Relaxed structures: AgF2

Films of AgF2 were cut with (100) or (101) faces. Each has the bulk's composition, and bare surfaces. The in-plane lattice was held at the bulk's, and all atoms relaxed.

AgF2 (I4/mcm), relaxed in r2SCAN:
{"group": "I4/mcm", "cell": {"a": 5.534, "c": 10.829}, "sites": [["Ag", "4a", 0, 0, 0.25], ["Ag", "4d", 0, 0.5, 0], ["F", "16l", 0.1807, 0.3193, 0.3732]]}

AgF2 (I4/mcm), relaxed in PBEsol:
{"group": "I4/mcm", "cell": {"a": 5.529, "c": 10.765}, "sites": [["Ag", "4a", 0, 0, 0.25], ["Ag", "4d", 0, 0.5, 0], ["F", "16l", 0.1807, 0.3193, 0.372]]}

AgF2 (I4/mcm), relaxed in r2SCAN+rVV10:
{"group": "I4/mcm", "cell": {"a": 5.48, "c": 10.795}, "sites": [["Ag", "4a", 0, 0, 0.25], ["Ag", "4d", 0, 0.5, 0], ["F", "16l", 0.1828, 0.3172, 0.3729]]}

The (100) surface of AgF2 (I4/mcm), 8.3 Å film, relaxed in r2SCAN:
36
Lattice="5.5338 0 0 0 10.8299 0 0 0 20.5268" pbc="T T F"
F 1.365 1.366 6.601
F 4.169 4.049 6.601
F 4.169 6.78 6.601
F 1.365 9.464 6.601
Ag 0.229 0 7.421
Ag 5.305 5.415 7.421
Ag 2.767 2.707 7.68
Ag 2.767 8.122 7.68
F 4.581 1.355 8.247
F 0.953 4.06 8.247
F 0.953 6.77 8.247
F 4.581 9.475 8.247
F 1.714 1.414 9.362
F 3.82 4.001 9.362
F 3.82 6.829 9.362
F 1.714 9.416 9.362
Ag 2.767 0 10.263
Ag 0 2.707 10.263
Ag 2.767 5.415 10.263
Ag 0 8.122 10.263
F 3.82 1.414 11.165
F 1.714 4.001 11.165
F 1.714 6.829 11.165
F 3.82 9.416 11.165
F 0.953 1.355 12.28
F 4.581 4.06 12.28
F 4.581 6.77 12.28
F 0.953 9.475 12.28
Ag 2.767 2.707 12.847
Ag 2.767 8.122 12.847
Ag 5.305 0 13.106
Ag 0.229 5.415 13.106
F 4.169 1.366 13.926
F 1.365 4.049 13.926
F 1.365 6.78 13.926
F 4.169 9.464 13.926

The (100) surface of AgF2 (I4/mcm), 8.3 Å film, relaxed in PBEsol:
36
Lattice="5.5288 0 0 0 10.7646 0 0 0 20.5268" pbc="T T F"
F 1.422 1.365 6.595
F 4.107 4.017 6.595
F 4.107 6.748 6.595
F 1.422 9.399 6.595
Ag 0.253 0 7.386
Ag 5.276 5.382 7.386
Ag 2.764 2.691 7.714
Ag 2.764 8.073 7.714
F 4.572 1.354 8.177
F 0.957 4.028 8.177
F 0.957 6.737 8.177
F 4.572 9.41 8.177
F 1.704 1.428 9.373
F 3.825 3.954 9.373
F 3.825 6.81 9.373
F 1.704 9.337 9.373
Ag 2.764 0 10.263
Ag 0 2.691 10.263
Ag 2.764 5.382 10.263
Ag 0 8.073 10.263
F 3.825 1.428 11.154
F 1.704 3.954 11.154
F 1.704 6.81 11.154
F 3.825 9.337 11.154
F 0.957 1.354 12.35
F 4.572 4.028 12.35
F 4.572 6.737 12.35
F 0.957 9.41 12.35
Ag 2.764 2.691 12.813
Ag 2.764 8.073 12.813
Ag 5.276 0 13.14
Ag 0.253 5.382 13.14
F 4.107 1.365 13.932
F 1.422 4.017 13.932
F 1.422 6.748 13.932
F 4.107 9.399 13.932

The (100) surface of AgF2 (I4/mcm), 8.3 Å film, relaxed in r2SCAN+rVV10:
36
Lattice="5.4805 0 0 0 10.7953 0 0 0 20.5268" pbc="T T F"
F 1.342 1.365 6.607
F 4.138 4.032 6.607
F 4.138 6.763 6.607
F 1.342 9.43 6.607
Ag 0.226 0 7.451
Ag 5.255 5.398 7.451
Ag 2.74 2.699 7.682
Ag 2.74 8.096 7.682
F 4.536 1.351 8.297
F 0.944 4.047 8.297
F 0.944 6.749 8.297
F 4.536 9.444 8.297
F 1.7 1.412 9.348
F 3.78 3.985 9.348
F 3.78 6.81 9.348
F 1.7 9.383 9.348
Ag 2.74 0 10.263
Ag 0 2.699 10.263
Ag 2.74 5.398 10.263
Ag 0 8.096 10.263
F 3.78 1.412 11.179
F 1.7 3.985 11.179
F 1.7 6.81 11.179
F 3.78 9.383 11.179
F 0.944 1.351 12.23
F 4.536 4.047 12.23
F 4.536 6.749 12.23
F 0.944 9.444 12.23
Ag 2.74 2.699 12.845
Ag 2.74 8.096 12.845
Ag 5.255 0 13.076
Ag 0.226 5.398 13.076
F 4.138 1.365 13.92
F 1.342 4.032 13.92
F 1.342 6.763 13.92
F 4.138 9.43 13.92

The (101) surface of AgF2 (I4/mcm), 11.1 Å film, relaxed in r2SCAN:
27
Lattice="5.5338 0 0 -2.7669 6.0809 0 0 0 23.354" pbc="T T F"
F -1.298 4.908 6.355
F 1.287 1.659 7.038
Ag -0.092 3.32 7.077
Ag 0.144 0.002 7.28
F 1.581 4.627 7.314
F 4.292 1.297 8.013
F -1.675 3.872 8.936
Ag 2.731 2.174 9.159
F 1.613 0.469 9.493
F 1.12 3.166 9.958
Ag -0.158 4.776 10.09
F 1.446 5.946 10.701
F 4.297 2.535 11.332
Ag 0 1.004 11.677
F -1.53 5.554 12.022
F 1.321 2.142 12.653
Ag 2.925 3.313 13.263
F 1.647 4.923 13.396
F 3.921 1.539 13.861
Ag 0.036 5.915 14.195
F -1.092 4.217 14.418
F 1.242 0.71 15.341
F 1.186 3.462 16.04
Ag -0.144 2.006 16.074
F 4.247 0.348 16.316
Ag 2.859 4.769 16.277
F 4.065 3.181 16.999

The (101) surface of AgF2 (I4/mcm), 11.1 Å film, relaxed in PBEsol:
27
Lattice="5.5288 0 0 -2.7644 6.0507 0 0 0 23.354" pbc="T T F"
F -1.31 4.95 6.326
F 1.272 1.779 7.017
Ag -0.096 3.401 7.019
Ag 0.125 0.11 7.216
F 1.545 4.713 7.234
F 4.261 1.445 7.88
F -1.665 3.929 8.966
Ag 2.747 2.24 9.141
F 1.704 0.5 9.42
F 1.117 3.146 10.033
Ag -0.086 4.806 10.013
F 1.579 5.913 10.543
F 4.214 2.454 11.369
Ag 0 0.999 11.677
F -1.449 5.595 11.985
F 1.185 2.136 12.811
Ag 2.85 3.242 13.341
F 1.648 4.903 13.321
F 3.824 1.498 13.934
Ag 0.018 5.809 14.213
F -1.1 4.119 14.388
F 1.268 0.553 15.474
Ag -0.125 1.888 16.138
F 1.22 3.336 16.12
F 4.257 0.219 16.337
Ag 2.861 4.647 16.335
F 4.074 3.099 17.028

The (101) surface of AgF2 (I4/mcm), 11.1 Å film, relaxed in r2SCAN+rVV10:
27
Lattice="5.4805 0 0 -2.7403 6.0533 0 0 0 23.354" pbc="T T F"
F -1.265 4.826 6.392
F 1.329 1.597 7.083
Ag -0.074 3.242 7.162
Ag -2.566 6.004 7.34
F 1.571 4.567 7.383
F 4.283 1.254 8.083
F -1.685 3.84 8.95
Ag 2.706 2.124 9.206
F 1.559 0.439 9.536
F 1.101 3.121 9.992
Ag -0.175 4.724 10.128
F 1.426 5.903 10.706
F 4.237 2.53 11.31
Ag 0 0.999 11.677
F -1.497 5.522 12.044
F 1.314 2.149 12.648
Ag 2.915 3.329 13.226
F 1.639 4.931 13.362
F 3.921 1.559 13.818
Ag 0.034 5.928 14.148
F -1.055 4.212 14.404
F 1.198 0.745 15.271
Ag -0.174 2.048 16.014
F 1.169 3.485 15.971
Ag 2.814 4.81 16.192
F 4.151 0.402 16.271
F 4.005 3.226 16.962
